Cubic PtFeCo6 from first principles

PtFeCo6 was derived from MnFeNi6 (Fm-3m; itself made from Ni3Fe by substitution) by replacing Mn by Pt, then replacing Ni by Co.

We optimised the atoms and lattice with plane-wave PBEsol in VASP, keeping the symmetry. For comparison we relaxed it with the machine-learned potential PET-OMat-S.

Computing times, on virtual CPUs of a shared server
Method | k-points | One run
PBEsol (VASP) | 9×9×9 | 2.4 min on 4 CPUs
PET-OMat-S | n/a | under 1 s on 1 CPU
One run is the wall time to compute the 8-atom cell from scratch, at fixed geometry with those k-points, plus any analysis of its bands, orbitals and charges, which differs between methods.

The density of states is a broadened average over interpolated bands, and can be 20% or more from the value at the Fermi level itself. The spins were started parallel, and another order may lie lower.

data_PtFeCo6
_symmetry_space_group_name_H-M 'Fm-3m'
_symmetry_Int_Tables_number 225
_cell_length_a 7.104
_cell_length_b 7.104
_cell_length_c 7.104
_cell_angle_alpha 90
_cell_angle_beta 90
_cell_angle_gamma 90
loop_
_atom_site_label
_atom_site_fract_x
_atom_site_fract_y
_atom_site_fract_z
Pt1 0 0 0.5
Fe1 0 0 0
Co1 0 0.25 0.25

At 0 K, PET-OMat-S finds no imaginary vibration in a supercell of 64 atoms.

Formation energy (eV/atom): PBEsol gives 0.002, PET-OMat-S gives −0.016
Spin moment per atom (μB): PBEsol gives 1.61
Volume per atom (Å³): PBEsol gives 11.20, PET-OMat-S gives 11.71
Bulk modulus (GPa): PET-OMat-S gives 181
Density of states within 0.4 eV of E_F (states/eV per atom): PBEsol gives 1.13

It has no band gap in PBEsol, and the states at the Fermi level are mainly Co d.